Relaxed structures: TaV2Ga

In TaV2Ga, every V atom was replaced by Nb, Mo or W. Each began in the structure of TaV2Ga, and the atoms and the lattice relaxed within its symmetry.

TaV2Ga (P4/mmm), relaxed in WC (GPAW):
{"group": "P4/mmm", "cell": {"a": 3.198, "c": 5.731}, "sites": [["Ga", "1b", 0, 0, 0.5], ["Ta", "1a", 0, 0, 0], ["V", "2h", 0.5, 0.5, 0.2579]]}

TaV2Ga (P4/mmm), relaxed in MS-PBEl (VASP):
{"group": "P4/mmm", "cell": {"a": 3.214, "c": 5.715}, "sites": [["Ga", "1b", 0, 0, 0.5], ["Ta", "1a", 0, 0, 0], ["V", "2h", 0.5, 0.5, 0.2628]]}

TaNb2Ga (P4/mmm), relaxed in PBEsol (our DFT code):
{"group": "P4/mmm", "cell": {"a": 3.367, "c": 5.927}, "sites": [["Ga", "1b", 0, 0, 0.5], ["Nb", "2h", 0.5, 0.5, 0.2606], ["Ta", "1a", 0, 0, 0]]}

TaNb2Ga (P4/mmm), relaxed in WC (GPAW):
{"group": "P4/mmm", "cell": {"a": 3.371, "c": 5.946}, "sites": [["Ga", "1b", 0, 0, 0.5], ["Nb", "2h", 0.5, 0.5, 0.2601], ["Ta", "1a", 0, 0, 0]]}

TaNb2Ga (P4/mmm), relaxed in MS-PBEl (VASP):
{"group": "P4/mmm", "cell": {"a": 3.379, "c": 5.963}, "sites": [["Ga", "1b", 0, 0, 0.5], ["Nb", "2h", 0.5, 0.5, 0.2594], ["Ta", "1a", 0, 0, 0]]}

TaNb2Ga (P4/mmm), relaxed in r2SCAN+rVV10 (VASP):
{"group": "P4/mmm", "cell": {"a": 3.382, "c": 5.961}, "sites": [["Ga", "1b", 0, 0, 0.5], ["Nb", "2h", 0.5, 0.5, 0.2613], ["Ta", "1a", 0, 0, 0]]}

TaNb2Ga (P4/mmm), relaxed in HSE06 (our DFT code):
{"group": "P4/mmm", "cell": {"a": 3.379, "c": 5.986}, "sites": [["Ga", "1b", 0, 0, 0.5], ["Nb", "2h", 0.5, 0.5, 0.2591], ["Ta", "1a", 0, 0, 0]]}

TaMo2Ga (P4/mmm), relaxed in PBEsol (our DFT code):
{"group": "P4/mmm", "cell": {"a": 3.315, "c": 5.702}, "sites": [["Ga", "1b", 0, 0, 0.5], ["Mo", "2h", 0.5, 0.5, 0.27], ["Ta", "1a", 0, 0, 0]]}

TaMo2Ga (P4/mmm), relaxed in WC (GPAW):
{"group": "P4/mmm", "cell": {"a": 3.318, "c": 5.733}, "sites": [["Ga", "1b", 0, 0, 0.5], ["Mo", "2h", 0.5, 0.5, 0.2693], ["Ta", "1a", 0, 0, 0]]}

TaMo2Ga (P4/mmm), relaxed in MS-PBEl (VASP):
{"group": "P4/mmm", "cell": {"a": 3.328, "c": 5.728}, "sites": [["Ga", "1b", 0, 0, 0.5], ["Mo", "2h", 0.5, 0.5, 0.2696], ["Ta", "1a", 0, 0, 0]]}

TaMo2Ga (P4/mmm), relaxed in r2SCAN+rVV10 (VASP):
{"group": "P4/mmm", "cell": {"a": 3.335, "c": 5.721}, "sites": [["Ga", "1b", 0, 0, 0.5], ["Mo", "2h", 0.5, 0.5, 0.272], ["Ta", "1a", 0, 0, 0]]}

TaMo2Ga (P4/mmm), relaxed in HSE06 (our DFT code):
{"group": "P4/mmm", "cell": {"a": 3.341, "c": 5.698}, "sites": [["Ga", "1b", 0, 0, 0.5], ["Mo", "2h", 0.5, 0.5, 0.276], ["Ta", "1a", 0, 0, 0]]}

TaW2Ga (P4/mmm), relaxed in PBEsol (our DFT code):
{"group": "P4/mmm", "cell": {"a": 3.323, "c": 5.734}, "sites": [["Ga", "1b", 0, 0, 0.5], ["Ta", "1a", 0, 0, 0], ["W", "2h", 0.5, 0.5, 0.266]]}

TaW2Ga (P4/mmm), relaxed in WC (GPAW):
{"group": "P4/mmm", "cell": {"a": 3.333, "c": 5.754}, "sites": [["Ga", "1b", 0, 0, 0.5], ["Ta", "1a", 0, 0, 0], ["W", "2h", 0.5, 0.5, 0.2656]]}

TaW2Ga (P4/mmm), relaxed in MS-PBEl (VASP):
{"group": "P4/mmm", "cell": {"a": 3.327, "c": 5.747}, "sites": [["Ga", "1b", 0, 0, 0.5], ["Ta", "1a", 0, 0, 0], ["W", "2h", 0.5, 0.5, 0.2652]]}

TaW2Ga (P4/mmm), relaxed in r2SCAN+rVV10 (VASP):
{"group": "P4/mmm", "cell": {"a": 3.337, "c": 5.755}, "sites": [["Ga", "1b", 0, 0, 0.5], ["Ta", "1a", 0, 0, 0], ["W", "2h", 0.5, 0.5, 0.268]]}

TaW2Ga (P4/mmm), relaxed in HSE06 (our DFT code):
{"group": "P4/mmm", "cell": {"a": 3.343, "c": 5.755}, "sites": [["Ga", "1b", 0, 0, 0.5], ["Ta", "1a", 0, 0, 0], ["W", "2h", 0.5, 0.5, 0.2698]]}

TaW2Ga (P4/mmm), held on the lattice of TaV2Ga, relaxed in r2SCAN (our DFT code):
{"group": "P4/mmm", "cell": {"a": 3.203, "c": 5.75}, "sites": [["Ga", "1b", 0, 0, 0.5], ["Ta", "1a", 0, 0, 0], ["W", "2h", 0.5, 0.5, 0.2671]]}

TaW2Ga (P4/mmm), held on the lattice of TaV2Ga, relaxed in PBEsol (our DFT code):
{"group": "P4/mmm", "cell": {"a": 3.187, "c": 5.702}, "sites": [["Ga", "1b", 0, 0, 0.5], ["Ta", "1a", 0, 0, 0], ["W", "2h", 0.5, 0.5, 0.2654]]}

TaW2Ga (P4/mmm), held on the lattice of TaV2Ga, relaxed in WC (GPAW):
{"group": "P4/mmm", "cell": {"a": 3.198, "c": 5.732}, "sites": [["Ga", "1b", 0, 0, 0.5], ["Ta", "1a", 0, 0, 0], ["W", "2h", 0.5, 0.5, 0.2646]]}

TaW2Ga (P4/mmm), held on the lattice of TaV2Ga, relaxed in MS-PBEl (VASP):
{"group": "P4/mmm", "cell": {"a": 3.215, "c": 5.713}, "sites": [["Ga", "1b", 0, 0, 0.5], ["Ta", "1a", 0, 0, 0], ["W", "2h", 0.5, 0.5, 0.2652]]}

TaW2Ga (P4/mmm), held on the lattice of TaV2Ga, relaxed in r2SCAN+rVV10 (VASP):
{"group": "P4/mmm", "cell": {"a": 3.201, "c": 5.735}, "sites": [["Ga", "1b", 0, 0, 0.5], ["Ta", "1a", 0, 0, 0], ["W", "2h", 0.5, 0.5, 0.2672]]}

TaW2Ga (P4/mmm), held on the lattice of TaV2Ga, relaxed in HSE06 (our DFT code):
{"group": "P4/mmm", "cell": {"a": 3.195, "c": 5.738}, "sites": [["Ga", "1b", 0, 0, 0.5], ["Ta", "1a", 0, 0, 0], ["W", "2h", 0.5, 0.5, 0.2689]]}
